Relaxed structures: PtNiSi2

Films of PtNiSi2 with (100) faces were cut to different thicknesses. Each has the bulk's composition, and bare surfaces. Indices refer to the conventional cell of the ordered crystal (Pmn21). The in-plane lattice was held at the bulk's, and all atoms relaxed.

PtNiSi2 (Pmn21), relaxed in PBEsol (VASP):
{"group": "Pmn2_1", "cell": {"a": 3.486, "b": 5.345, "c": 5.773}, "sites": [["Ni", "2a", 0, 0.7536, 0.8072], ["Pt", "2a", 0, 0.2582, 0.6853], ["Si", "2a", 0, 0.4214, 0.088], ["Si", "2a", 0, 0.927, 0.4196]]}

The (100) surface of PtNiSi2 (Pmn21), 3.5 Å film, relaxed in PBEsol (VASP):
8
Lattice="5.3454 0 0 0 5.7733 0 0 0 14.7458" pbc="T T F"
Si 2.673 0.001 6.083
Si 0 2.885 6.083
Ni 1.336 1.443 7.374
Pt 4.009 1.443 7.375
Pt 1.336 4.33 7.371
Ni 4.009 4.33 7.372
Si 2.673 2.888 8.663
Si 0 5.772 8.663

The (100) surface of PtNiSi2 (Pmn21), 7.0 Å film, relaxed in PBEsol (VASP):
16
Lattice="5.3454 0 0 0 5.7733 0 0 0 18.2375" pbc="T T F"
Si 0.465 3.201 6.507
Pt 3.928 1.812 6.598
Si 3.122 5.338 6.572
Ni 1.322 1.131 6.772
Si 4.967 0.492 8.238
Pt 1.358 4.674 8.18
Si 2.33 2.414 8.288
Ni 4.038 4.031 8.279
Si 3.015 5.301 9.949
Ni 1.308 1.145 9.958
Si 0.378 3.379 10
Pt 3.987 1.787 10.057
Ni 4.023 4.018 11.465
Pt 1.418 4.698 11.64
Si 4.88 0.315 11.73
Si 2.224 2.451 11.666

The (100) surface of PtNiSi2 (Pmn21), 10.5 Å film, relaxed in PBEsol (VASP):
24
Lattice="5.3454 0 0 0 5.7733 0 0 0 21.7291" pbc="T T F"
Si 0.458 3.213 6.507
Pt 3.926 1.823 6.61
Si 3.083 5.357 6.57
Ni 1.307 1.121 6.765
Si 4.962 0.479 8.218
Pt 1.36 4.675 8.226
Si 2.297 2.405 8.274
Ni 4.026 4.033 8.282
Ni 1.313 1.117 10.011
Pt 3.965 1.803 10.017
Si 0.382 3.343 9.974
Si 3.078 5.272 9.971
Ni 4.033 4.004 11.718
Pt 1.381 4.689 11.712
Si 4.964 0.457 11.755
Si 2.267 2.386 11.758
Ni 1.319 1.146 13.447
Pt 3.986 1.788 13.503
Si 0.383 3.366 13.511
Si 3.049 5.292 13.455
Ni 4.039 4.007 14.964
Pt 1.42 4.709 15.119
Si 4.887 0.326 15.222
Si 2.262 2.47 15.159

The (100) surface of PtNiSi2 (Pmn21), 14.0 Å film, relaxed in PBEsol (VASP):
32
Lattice="5.3454 0 0 0 5.7733 0 0 0 25.2207" pbc="T T F"
Si 0.479 3.21 6.508
Pt 3.937 1.827 6.613
Si 3.105 5.35 6.579
Ni 1.322 1.121 6.775
Si 4.972 0.487 8.225
Pt 1.368 4.678 8.225
Si 2.314 2.409 8.279
Ni 4.037 4.036 8.3
Ni 1.319 1.113 10.016
Pt 3.977 1.808 10.033
Si 0.391 3.361 9.988
Si 3.072 5.272 9.983
Si 4.967 0.444 11.745
Si 2.238 2.377 11.741
Ni 4.034 4 11.737
Pt 1.393 4.695 11.757
Ni 1.311 1.113 13.484
Pt 3.952 1.808 13.464
Si 0.379 3.331 13.476
Si 3.107 5.264 13.48
Si 4.954 0.474 15.233
Si 2.273 2.385 15.238
Ni 4.026 4 15.205
Pt 1.369 4.694 15.188
Ni 1.308 1.149 16.921
Si 3.032 5.296 16.941
Pt 3.978 1.791 16.996
Si 0.373 3.373 16.996
Ni 4.024 4.008 18.446
Si 2.241 2.463 18.642
Pt 1.409 4.714 18.608
Si 4.866 0.324 18.713
